Relaxed structures: SiC

In SiC, one Si atom in 15 (site 2 of 3) was replaced by Ga or Ge. All runs used one cell of 30 atoms, in which the atoms and the lattice relaxed.

SiC (C2), relaxed in r2SCAN (VASP):
{"group": "C2", "cell": {"a": 4.276, "b": 14.018, "c": 2.948, "beta": 133.57}, "sites": [["C", "2a", 0, 0.6494, 0], ["C", "2b", 0, 0.5849, 0.5], ["C", "2b", 0, 0.928, 0.5], ["Si", "2a", 0, 0.0073, 0], ["Si", "2a", 0, 0.3531, 0], ["Si", "2b", 0, 0.2273, 0.5]]}

Ga substituting for Si (site 2 of 3) in SiC (C2), 1 in 15, relaxed in r2SCAN (VASP) (doubtful: two programs disagree under PBEsol):
30
Lattice="5.8874 -3.1264 0 -2.9465 -6.2577 0 4.4169 1.5656 -7.0145" pbc="T T T"
Si 1.471 -4.671 -6.896
Si 4.415 -4.691 -6.937
Si 7.359 -4.711 -6.896
Si 4.423 -1.585 -6.914
Si 7.353 -1.539 -6.914
C 4.396 -6.259 -5.832
C 7.358 -6.254 -5.794
C 4.434 -3.123 -5.832
C 7.36 -3.12 -5.83
C 4.416 -0.004 -5.83
C 2.943 -6.262 -4.926
C 5.886 -6.278 -4.91
C 2.944 -3.104 -4.91
C 5.887 -3.12 -4.926
C 2.944 0.001 -4.91
Si 3.097 -4.686 -3.894
Si 5.732 -4.696 -3.894
Si 0.079 -4.704 -3.811
Si 2.863 -1.552 -3.811
Si 5.888 -1.562 -3.816
Si 4.454 -7.852 -2.075
Si 1.618 -4.681 -2.09
Si 1.324 -1.575 -2.09
Si 4.375 -1.53 -2.075
Ga 4.415 -4.691 -1.927
C 4.412 -6.378 -0.952
C -1.486 -6.286 -1.034
C 1.482 -6.227 -1.034
C 1.471 -3.128 -1.045
C 4.417 -3.004 -0.952

Ga substituting for Si (site 2 of 3) in SiC (C2), 1 in 15, relaxed in PBEsol (VASP) (doubtful: two programs disagree under PBEsol):
30
Lattice="5.7635 -3.1416 0 -2.8886 -6.2957 0 4.3261 1.5771 -7.0573" pbc="T T T"
Si 1.439 -4.705 -6.927
Si 4.321 -4.716 -6.947
Si 7.202 -4.727 -6.927
Si 4.327 -1.587 -6.937
Si 7.203 -1.55 -6.937
C 7.21 -3.136 -5.852
C 4.32 0 -5.852
C 4.305 -6.29 -5.847
C 7.202 -6.287 -5.826
C 4.336 -3.142 -5.847
C 2.869 -6.287 -4.976
C 5.756 -6.303 -4.963
C 2.886 -3.129 -4.963
C 5.772 -3.145 -4.976
C 2.883 0.003 -4.969
Si 0.014 -4.728 -3.872
Si 2.935 -4.711 -3.914
Si 5.707 -4.721 -3.914
Si 2.863 -1.563 -3.872
Si 5.765 -1.568 -3.888
Si 1.497 -4.704 -2.073
Si 1.381 -1.586 -2.073
Si 4.317 -7.895 -2.045
Ga 4.321 -4.716 -1.986
Si 4.324 -1.537 -2.045
C 4.318 -6.391 -0.978
C -1.451 -6.325 -1.038
C 1.44 -6.261 -1.038
C 1.439 -3.145 -1.042
C 4.323 -3.041 -0.978

Ge substituting for Si (site 2 of 3) in SiC (C2), 1 in 15, relaxed in r2SCAN (VASP) (doubtful: the cells may differ in a second way, such as a distortion that only some of them made, so their differences needn't come from the stated change):
30
Lattice="5.8685 -3.1179 0 -2.9523 -6.2684 0 4.4104 1.5753 -7.0251" pbc="T T T"
Si 1.461 -4.69 -6.925
Si 4.396 -4.687 -6.931
Si 7.331 -4.683 -6.925
Si 7.333 -1.558 -6.924
Si 4.411 -1.546 -6.924
C 4.383 -6.239 -5.841
C 7.33 -6.246 -5.821
C 4.409 -3.134 -5.841
C 7.344 -3.123 -5.835
C 4.4 0.018 -5.835
C 2.908 -6.226 -4.952
C 5.884 -3.147 -4.952
C 5.844 -6.248 -4.914
C 2.948 -3.125 -4.914
C 2.938 0.007 -4.915
Si 5.872 -1.552 -3.939
Si 5.631 -7.814 -3.837
Si 2.795 -4.686 -3.843
Si 5.997 -4.688 -3.843
Si 3.161 -1.559 -3.837
Ge 4.396 -4.687 -2.156
Si 1.284 -4.677 -2.088
Si 1.639 -1.578 -2.088
Si 4.118 -7.834 -1.906
Si 4.674 -1.54 -1.906
C -1.473 -6.325 -1.02
C 4.406 -6.253 -0.984
C 1.444 -6.199 -1.02
C 1.462 -3.128 -1.041
C 4.385 -3.12 -0.984

Ge substituting for Si (site 2 of 3) in SiC (C2), 1 in 15, relaxed in PBEsol (VASP) (doubtful: the cells may differ in a second way, such as a distortion that only some of them made, so their differences needn't come from the stated change):
30
Lattice="5.7941 -3.1232 0 -2.9169 -6.2828 0 4.3555 1.5798 -7.0457" pbc="T T T"
Si 1.444 -4.707 -6.926
Si 4.34 -4.696 -6.936
Si 7.236 -4.684 -6.926
Si 4.355 -1.555 -6.928
Si 7.241 -1.553 -6.928
C 4.326 -6.251 -5.84
C 7.237 -6.257 -5.829
C 4.353 -3.14 -5.84
C 7.254 -3.124 -5.834
C 4.343 0.016 -5.834
C 2.873 -6.237 -4.975
C 5.806 -3.155 -4.975
C 5.775 -6.257 -4.95
C 2.904 -3.135 -4.95
C 2.901 0.007 -4.948
Si 5.579 -7.827 -3.87
Si 2.752 -4.693 -3.863
Si 5.927 -4.699 -3.863
Si 3.101 -1.564 -3.87
Si 5.798 -1.554 -3.95
Si 1.267 -4.689 -2.074
Ge 4.34 -4.696 -2.143
Si 1.618 -1.58 -2.074
Si 4.138 -7.85 -1.951
Si 4.541 -1.542 -1.951
C -1.462 -6.326 -1.024
C 4.341 -6.275 -0.991
C 1.431 -6.225 -1.024
C 1.443 -3.134 -1.039
C 4.338 -3.117 -0.991
